TiTaSi2 (Pmm2)

The starting structure is that of TiSi (Pmm2), with 1/2 of the Ti replaced by Ta in one ordered arrangement.

How was it computed?
We optimised the atoms and lattice with plane-wave PBEsol in VASP, keeping the symmetry. We then ran SCAN (VASP) on the result. For comparison we relaxed it with the machine-learned potential MACE-MPA-0.

Computing times, on virtual CPUs of a shared server
Method | k-points | One run
PBEsol (VASP) | 11×10×9 | 2 min on 1 CPU
SCAN (VASP) | 11×10×9 | 6.9 min on 1 CPU
MACE-MPA-0 | n/a | under 1 s on 1 CPU
One run is the wall time to compute the 4-atom cell from scratch, at fixed geometry with those k-points, plus any analysis of its bands, orbitals and charges, which differs between methods.

A machine-learned potential finds that this structure, once disturbed, distorts and gains at least 31 meV per atom. The density of states is a broadened average over interpolated bands, and can be 20% or more from the value at the Fermi level itself. The Fermi velocity is from interpolated bands, which at times puts it 10 to 20% too low.

Where are the atoms?
data_TiTaSi2
_symmetry_space_group_name_H-M 'Pmm2'
_symmetry_Int_Tables_number 25
_cell_length_a 3.509
_cell_length_b 3.774
_cell_length_c 4.489
_cell_angle_alpha 90
_cell_angle_beta 90
_cell_angle_gamma 90
loop_
_atom_site_label
_atom_site_fract_x
_atom_site_fract_y
_atom_site_fract_z
Si1 0 0.5 0.5568
Si2 0.5 0.5 0.0867
Ti1 0.5 0 0.5325
Ta1 0 0 0.027

What does the calculation predict?
Formation energy (eV/atom): PBEsol gives −0.463, MACE-MPA-0 gives −0.374
Volume per atom (Å³): PBEsol gives 14.86, MACE-MPA-0 gives 15.17
Bulk modulus (GPa): MACE-MPA-0 gives 115
Density of states at E_F (states/eV per atom): PBEsol gives 0.55, SCAN gives 0.50
Mean Fermi velocity (10⁵ m/s): PBEsol gives 4.9, SCAN gives 5.4

It has no band gap in PBEsol, and the states at the Fermi level are mainly Ti d and Ta d.

What is known of its stability?
At 0 K, MACE-MPA-0 finds it unstable, with imaginary vibration in a supercell of 32 atoms (down to 69i cm⁻¹).